Relaxed structures: NiB

In NiB, every Ni atom was replaced by Mn, Fe or Co. Each began in the structure of NiB, and the atoms and the lattice relaxed within its symmetry.

MnB (Cmcm), spin-polarized, relaxed in PBE:
{"group": "Cmcm", "cell": {"a": 2.962, "b": 7.595, "c": 2.957}, "sites": [["B", "4c", 0, 0.4316, 0.75], ["Mn", "4c", 0, 0.1426, 0.75]]}

CoB (Cmcm), relaxed in PBE:
{"group": "Cmcm", "cell": {"a": 2.861, "b": 7.191, "c": 3.036}, "sites": [["B", "4c", 0, 0.4275, 0.25], ["Co", "4c", 0, 0.1388, 0.25]]}
